Relaxed structures: ScAlSb2

Films of ScAlSb2 with (11-20) faces were cut to different thicknesses. Each has the bulk's composition, and bare surfaces. Indices refer to the conventional cell of the ordered crystal (R3m). On the cubic axes of the simpler crystal in which Al and Sc aren't told apart, (11-20) is of the type {110}. The in-plane lattice was held at the bulk's, and all atoms relaxed.

The (11-20) surface of ScAlSb2 (R3m), 4.5 Å film, relaxed in PBE (VASP):
8
Lattice="8.1024 0.0029 0 -2.4648 7.333 0 0 0 15.2347" pbc="T T F"
Sb 1.253 4.461 6.457
Sb 6.193 1.495 6.558
Sc 3.551 2.963 7.33
Al -1.132 3.918 7.405
Al 0.101 0.252 7.83
Sc 2.319 6.63 7.905
Sb 4.96 5.162 8.677
Sb 2.486 0.794 8.777

The (11-20) surface of ScAlSb2 (R3m), 6.7 Å film, relaxed in PBE (VASP) (doubtful: the cell's symmetry or starting geometry may have kept it from a lower structure):
12
Lattice="8.1024 0.0029 0 -2.4648 7.333 0 0 0 17.4694" pbc="T T F"
Sb 1.406 4.55 6.268
Sb 6.836 0.923 6.355
Sc 1.682 7.316 6.757
Al -0.888 3.462 7.06
Al 7.87 0.137 8.735
Sb 2.405 0.98 8.735
Sc 2.651 3.847 8.735
Sb 5.47 4.715 8.735
Al -0.888 3.462 10.41
Sc 1.682 7.316 10.712
Sb 6.836 0.923 11.115
Sb 1.406 4.55 11.201

The (11-20) surface of ScAlSb2 (R3m), 8.9 Å film, relaxed in PBE (VASP):
16
Lattice="8.1024 0.0029 0 -2.4648 7.333 0 0 0 19.7041" pbc="T T F"
Sb 1.381 4.932 6.242
Sb 6.35 1.496 7.021
Al -0.469 3.787 7.761
Sc 2.753 3.188 7.994
Sc 2.435 6.665 8.404
Sb 5.115 4.758 8.619
Al 7.832 0.215 8.893
Sb 2.436 0.639 9.384
Sb 1.204 4.306 10.32
Al 6.6 3.881 10.811
Sb 6.347 1.091 11.085
Sc 3.668 2.998 11.3
Sc 1.521 6.855 11.71
Al 0.764 0.12 11.943
Sb 5.118 5.162 12.683
Sb 2.613 1.265 13.462
